Relaxed structures: In

In pure In, one In atom in 36 was replaced by Al, V or Nb. All runs used one cell of 36 atoms, in which the atoms and the lattice relaxed.

Al substituting for In in In (P63/mmc), 1 in 36, relaxed in PBE:
{"group": "P-6m2", "cell": {"a": 10.142, "c": 11.055}, "sites": [["Al", "1a", 0, 0, 0], ["In", "1b", 0, 0, 0.5], ["In", "1c", "1/3", "2/3", 0], ["In", "1d", "1/3", "2/3", 0.5], ["In", "1e", "2/3", "1/3", 0], ["In", "1f", "2/3", "1/3", 0.5], ["In", "6l", 0.3291, 0.0015, 0], ["In", "6m", 0.0017, 0.333, 0.5], ["In", "6n", 0.109, 0.218, 0.2425], ["In", "6n", 0.1107, 0.5553, 0.2476], ["In", "6n", 0.4445, 0.2222, 0.2506]]}

V substituting for In in In (P63/mmc), 1 in 36, spin-polarized, relaxed in PBE:
{"group": "P-6m2", "cell": {"a": 10.081, "c": 11.085}, "sites": [["In", "1b", 0, 0, 0.5], ["In", "1c", "1/3", "2/3", 0], ["In", "1d", "1/3", "2/3", 0.5], ["In", "1e", "2/3", "1/3", 0], ["In", "1f", "2/3", "1/3", 0.5], ["In", "6l", 0.3263, 0.0035, 0], ["In", "6m", 0.0034, 0.334, 0.5], ["In", "6n", 0.1076, 0.2152, 0.2391], ["In", "6n", 0.1106, 0.5553, 0.2441], ["In", "6n", 0.4453, 0.2226, 0.2528], ["V", "1a", 0, 0, 0]]}

Nb substituting for In in In (P63/mmc), 1 in 36, relaxed in PBE:
{"group": "P-6m2", "cell": {"a": 10.127, "c": 10.914}, "sites": [["In", "1b", 0, 0, 0.5], ["In", "1c", "1/3", "2/3", 0], ["In", "1d", "1/3", "2/3", 0.5], ["In", "1e", "2/3", "1/3", 0], ["In", "1f", "2/3", "1/3", 0.5], ["In", "6l", 0.3206, 0.0049, 0], ["In", "6m", 0.006, 0.335, 0.5], ["In", "6n", 0.1066, 0.2132, 0.2396], ["In", "6n", 0.1102, 0.5551, 0.2399], ["In", "6n", 0.4454, 0.2227, 0.2544], ["Nb", "1a", 0, 0, 0]]}
